Relaxed structures: NaZnAsO4

In NaZnAsO4, every Zn atom was replaced by Ca or Cd. Each began in the structure of NaZnAsO4, and the atoms and the lattice relaxed within its symmetry.

NaZnAsO4 (I-4), relaxed in PBEsol (our DFT code):
{"group": "I-4", "cell": {"a": 5.085, "c": 7.778}, "sites": [["As", "2b", 0, 0, 0.5], ["Na", "2a", 0, 0, 0], ["O", "8g", 0.1693, 0.2231, 0.6203], ["Zn", "2d", 0, 0.5, 0.75]]}

NaZnAsO4 (I-4), relaxed in r2SCAN+D4 (our DFT code):
{"group": "I-4", "cell": {"a": 5.107, "c": 7.424}, "sites": [["As", "2b", 0, 0, 0.5], ["Na", "2a", 0, 0, 0], ["O", "8g", 0.1727, 0.2173, 0.6244], ["Zn", "2d", 0, 0.5, 0.75]]}

NaCaAsO4 (I-4), relaxed in r2SCAN (our DFT code):
{"group": "I-4", "cell": {"a": 4.865, "c": 10.243}, "sites": [["As", "2b", 0, 0, 0.5], ["Ca", "2d", 0, 0.5, 0.75], ["Na", "2a", 0, 0, 0], ["O", "8g", 0.1719, 0.2224, 0.5973]]}

NaCaAsO4 (I-4), relaxed in PBEsol (our DFT code):
{"group": "I-4", "cell": {"a": 4.889, "c": 10.193}, "sites": [["As", "2b", 0, 0, 0.5], ["Ca", "2d", 0, 0.5, 0.75], ["Na", "2a", 0, 0, 0], ["O", "8g", 0.1703, 0.2242, 0.5983]]}

NaCaAsO4 (I-4), relaxed in LDA (CP2K):
{"group": "I-4", "cell": {"a": 4.776, "c": 10.188}, "sites": [["As", "2b", 0, 0, 0.5], ["Ca", "2d", 0, 0.5, 0.75], ["Na", "2a", 0, 0, 0], ["O", "8g", 0.1789, 0.2224, 0.599]]}

NaCdAsO4 (I-4), relaxed in r2SCAN (our DFT code):
{"group": "I-4", "cell": {"a": 4.926, "c": 9.471}, "sites": [["As", "2b", 0, 0, 0.5], ["Cd", "2d", 0, 0.5, 0.75], ["Na", "2a", 0, 0, 0], ["O", "8g", 0.1805, 0.2182, 0.6013]]}

NaCdAsO4 (I-4), relaxed in PBEsol (our DFT code):
{"group": "I-4", "cell": {"a": 4.959, "c": 9.374}, "sites": [["As", "2b", 0, 0, 0.5], ["Cd", "2d", 0, 0.5, 0.75], ["Na", "2a", 0, 0, 0], ["O", "8g", 0.1808, 0.2188, 0.6025]]}

NaCdAsO4 (I-4), relaxed in r2SCAN+D4 (our DFT code):
{"group": "I-4", "cell": {"a": 4.902, "c": 9.401}, "sites": [["As", "2b", 0, 0, 0.5], ["Cd", "2d", 0, 0.5, 0.75], ["Na", "2a", 0, 0, 0], ["O", "8g", 0.1844, 0.2162, 0.6021]]}

NaCdAsO4 (I-4), relaxed in LDA (CP2K):
{"group": "I-4", "cell": {"a": 4.883, "c": 9.042}, "sites": [["As", "2b", 0, 0, 0.5], ["Cd", "2d", 0, 0.5, 0.75], ["Na", "2a", 0, 0, 0], ["O", "8g", 0.1963, 0.2096, 0.6059]]}

NaCdAsO4 (I-4), held on the lattice of NaZnAsO4, relaxed in r2SCAN (our DFT code):
{"group": "I-4", "cell": {"a": 5.083, "c": 7.704}, "sites": [["As", "2b", 0, 0, 0.5], ["Cd", "2d", 0, 0.5, 0.75], ["Na", "2a", 0, 0, 0], ["O", "8g", 0.19, 0.7943, 0.3816]]}

NaCdAsO4 (I-4), held on the lattice of NaZnAsO4, relaxed in PBEsol (our DFT code):
{"group": "I-4", "cell": {"a": 5.085, "c": 7.778}, "sites": [["As", "2b", 0, 0, 0.5], ["Cd", "2d", 0, 0.5, 0.75], ["Na", "2a", 0, 0, 0], ["O", "8g", 0.1924, 0.7948, 0.3814]]}

NaCdAsO4 (I-4), held on the lattice of NaZnAsO4, relaxed in r2SCAN+D4 (our DFT code):
{"group": "I-4", "cell": {"a": 5.105, "c": 7.432}, "sites": [["As", "2b", 0, 0, 0.5], ["Cd", "2d", 0, 0.5, 0.75], ["Na", "2a", 0, 0, 0], ["O", "8g", 0.1863, 0.7919, 0.3778]]}

NaCdAsO4 (I-4), held on the lattice of NaZnAsO4, relaxed in LDA (CP2K) (doubtful: it relaxed to a cell whose proportions differ from the given one's by over 8%):
{"group": "I-4", "cell": {"a": 5.113, "c": 7.061}, "sites": [["As", "2b", 0, 0, 0.5], ["Cd", "2d", 0, 0.5, 0.75], ["Na", "2a", 0, 0, 0], ["O", "8g", 0.1804, 0.7868, 0.3701]]}
